Relaxed structures: Cd2HgS3

Films of Cd2HgS3 with (010) faces were cut to different thicknesses. Each has the bulk's composition, and bare surfaces. Indices refer to the conventional cell of the ordered crystal (Cmc21). On the hexagonal axes of the simpler crystal in which Cd and Hg aren't told apart, (010) is of the type {10-10}. The in-plane lattice was held at the bulk's, and all atoms relaxed.

The (010) surface of Cd2HgS3 (Cmc21), 3.6 Å film, relaxed in HSE06 (VASP):
12
Lattice="12.5372 0 0 0 6.8067 0 0 0 14.2157" pbc="T T F"
S 0 4.394 6.242
S 4.182 4.404 6.279
S 8.355 4.404 6.279
Cd 2.09 3.243 6.92
Hg 6.269 3.225 6.944
Cd 10.447 3.243 6.92
Hg 0 6.628 7.272
Cd 4.179 6.646 7.296
Cd 8.358 6.646 7.296
S 2.087 1.001 7.937
S 10.451 1.001 7.937
S 6.269 0.99 7.974

The (010) surface of Cd2HgS3 (Cmc21), 3.6 Å film, relaxed in PBEsol (Quantum ESPRESSO):
12
Lattice="12.4164 0 0 0 6.749 0 0 0 14.2157" pbc="T T F"
S 0 4.353 6.2
S 4.145 4.374 6.267
S 8.272 4.374 6.267
Cd 2.07 3.215 6.913
Cd 10.347 3.215 6.913
Hg 6.208 3.188 6.964
Hg 0 6.562 7.252
Cd 4.139 6.589 7.303
Cd 8.278 6.589 7.303
S 2.063 0.999 7.949
S 10.353 0.999 7.949
S 6.208 0.979 8.016

The (010) surface of Cd2HgS3 (Cmc21), 3.6 Å film, relaxed in r2SCAN (VASP):
12
Lattice="12.5268 0 0 0 6.8068 0 0 0 14.2157" pbc="T T F"
S 0 4.387 6.203
S 4.181 4.41 6.271
S 8.346 4.41 6.271
Cd 2.088 3.245 6.916
Cd 10.439 3.245 6.916
Hg 6.263 3.216 6.967
Hg 0 6.62 7.248
Cd 4.175 6.649 7.299
Cd 8.352 6.649 7.299
S 2.083 1.006 7.945
S 10.444 1.006 7.945
S 6.263 0.983 8.012

The (010) surface of Cd2HgS3 (Cmc21), 7.2 Å film, relaxed in HSE06 (VASP):
24
Lattice="12.5372 0 0 0 6.8067 0 0 0 17.8008" pbc="T T F"
S 4.103 4.333 6.217
S 8.434 4.333 6.217
S 0 4.237 6.25
Hg 6.269 3.442 7.005
Hg 0 6.491 7.119
Cd 4.247 6.578 7.168
Cd 8.291 6.578 7.168
Cd 2.078 3.487 7.459
Cd 10.459 3.487 7.459
S 2.092 0.92 7.834
S 10.445 0.92 7.834
S 6.269 1.018 7.868
S 6.269 4.421 9.933
S 2.092 4.323 9.966
S 10.445 4.323 9.966
Cd 2.078 0.084 10.341
Cd 10.459 0.084 10.341
Cd 4.247 3.175 10.632
Cd 8.291 3.175 10.632
Hg 0 3.087 10.682
Hg 6.269 0.038 10.796
S 0 0.834 11.55
S 4.103 0.93 11.584
S 8.434 0.93 11.584

The (010) surface of Cd2HgS3 (Cmc21), 7.2 Å film, relaxed in PBEsol (Quantum ESPRESSO):
24
Lattice="12.4164 0 0 0 6.749 0 0 0 17.8008" pbc="T T F"
S 4.065 4.285 6.243
S 8.351 4.285 6.243
S 0 4.189 6.253
Hg 6.208 3.456 7.148
Hg 0 6.42 7.154
Cd 4.198 6.497 7.232
Cd 8.218 6.497 7.232
Cd 2.053 3.478 7.495
Cd 10.364 3.478 7.495
S 2.069 0.929 7.841
S 10.347 0.929 7.841
S 6.208 0.993 7.933
S 6.208 4.368 9.868
S 2.069 4.304 9.96
S 10.347 4.304 9.96
Cd 2.053 0.103 10.306
Cd 10.364 0.103 10.306
Hg 0 3.045 10.647
Cd 4.198 3.123 10.569
Cd 8.218 3.123 10.569
Hg 6.208 0.082 10.653
S 0 0.815 11.548
S 4.065 0.91 11.558
S 8.351 0.91 11.558

The (010) surface of Cd2HgS3 (Cmc21), 7.2 Å film, relaxed in r2SCAN (VASP):
24
Lattice="12.5268 0 0 0 6.8068 0 0 0 17.8008" pbc="T T F"
S 0 4.219 6.233
S 4.093 4.338 6.215
S 8.434 4.338 6.215
Hg 6.263 3.471 7.036
Hg 0 6.463 7.138
Cd 4.25 6.563 7.219
Cd 8.277 6.563 7.219
Cd 2.073 3.495 7.472
Cd 10.454 3.495 7.472
S 2.09 0.928 7.839
S 10.436 0.928 7.839
S 6.263 1.026 7.913
S 6.263 4.43 9.888
S 2.09 4.332 9.961
S 10.436 4.332 9.961
Cd 2.073 0.091 10.329
Cd 10.454 0.091 10.329
Cd 4.25 3.159 10.582
Cd 8.277 3.159 10.582
Hg 0 3.059 10.663
Hg 6.263 0.067 10.765
S 0 0.816 11.567
S 4.093 0.935 11.586
S 8.434 0.935 11.586

The (010) surface of Cd2HgS3 (Cmc21), 10.8 Å film, relaxed in HSE06 (VASP):
36
Lattice="12.5372 0 0 0 6.8067 0 0 0 21.3859" pbc="T T F"
S 4.103 4.239 6.243
S 8.435 4.239 6.243
S 0 4.174 6.281
Hg 0 6.444 7.073
Cd 4.188 6.527 7.071
Cd 8.349 6.527 7.071
Hg 6.269 3.538 7.228
Cd 2.075 3.476 7.541
Cd 10.462 3.476 7.541
S 6.269 0.925 7.728
S 2.079 0.896 7.779
S 10.458 0.896 7.779
S 6.269 4.304 9.914
S 2.097 4.332 10.003
S 10.44 4.332 10.003
Hg 6.269 0.026 10.246
Cd 2.054 0.089 10.247
Cd 10.483 0.089 10.247
Hg 0 3.429 11.14
Cd 4.214 3.492 11.139
Cd 8.323 3.492 11.139
S 4.172 0.929 11.383
S 8.365 0.929 11.383
S 0 0.9 11.472
S 4.189 4.299 13.607
S 8.348 4.299 13.607
S 0 4.329 13.658
Cd 4.194 0.073 13.845
Cd 8.344 0.073 13.845
Hg 0 0.135 14.157
Hg 6.269 3.041 14.313
Cd 2.081 3.124 14.315
Cd 10.456 3.124 14.315
S 2.166 0.835 15.142
S 6.269 0.77 15.105
S 10.371 0.835 15.142

The (010) surface of Cd2HgS3 (Cmc21), 10.8 Å film, relaxed in PBEsol (Quantum ESPRESSO):
36
Lattice="12.4164 0 0 0 6.749 0 0 0 21.3859" pbc="T T F"
S 0 4.123 6.306
S 4.053 4.201 6.274
S 8.363 4.201 6.274
Hg 0 6.366 7.149
Cd 4.145 6.454 7.157
Cd 8.271 6.454 7.157
Hg 6.208 3.54 7.289
Cd 2.052 3.454 7.586
Cd 10.365 3.454 7.586
S 2.057 0.901 7.824
S 6.208 0.936 7.757
S 10.36 0.901 7.824
S 6.208 4.256 9.905
S 2.075 4.298 10.011
S 10.342 4.298 10.011
Hg 6.208 0.026 10.225
Cd 2.035 0.085 10.255
Cd 10.381 0.085 10.255
Cd 4.173 3.46 11.131
Cd 8.243 3.46 11.131
Hg 0 3.401 11.161
S 4.133 0.923 11.375
S 8.283 0.923 11.375
S 0 0.881 11.481
S 0 4.311 13.628
S 4.152 4.275 13.562
S 8.265 4.275 13.562
Cd 4.157 0.08 13.8
Cd 8.26 0.08 13.8
Hg 0 0.165 14.097
Hg 6.208 2.991 14.236
Cd 2.063 3.08 14.229
Cd 10.353 3.08 14.229
S 6.208 0.748 15.08
S 2.155 0.827 15.112
S 10.261 0.827 15.112

The (010) surface of Cd2HgS3 (Cmc21), 10.8 Å film, relaxed in r2SCAN (VASP):
36
Lattice="12.5268 0 0 0 6.8068 0 0 0 21.3859" pbc="T T F"
S 4.074 4.248 6.226
S 8.453 4.248 6.226
S 0 4.153 6.273
Hg 0 6.412 7.109
Cd 4.188 6.515 7.122
Cd 8.338 6.515 7.122
Hg 6.263 3.562 7.158
Cd 2.069 3.473 7.558
Cd 10.458 3.473 7.558
S 6.263 0.945 7.733
S 2.076 0.9 7.802
S 10.451 0.9 7.802
S 6.263 4.298 9.877
S 2.098 4.343 10.001
S 10.429 4.343 10.001
Hg 6.263 0.011 10.251
Cd 2.043 0.094 10.263
Cd 10.484 0.094 10.263
Hg 0 3.415 11.135
Cd 4.221 3.498 11.123
Cd 8.306 3.498 11.123
S 4.166 0.94 11.385
S 8.361 0.94 11.385
S 0 0.895 11.509
S 4.188 4.304 13.584
S 8.339 4.304 13.584
S 0 4.349 13.653
Cd 4.195 0.069 13.828
Cd 8.332 0.069 13.828
Hg 0 0.159 14.228
Hg 6.263 3.009 14.277
Cd 2.075 3.112 14.264
Cd 10.452 3.112 14.264
S 6.263 0.75 15.113
S 2.19 0.844 15.16
S 10.337 0.844 15.16
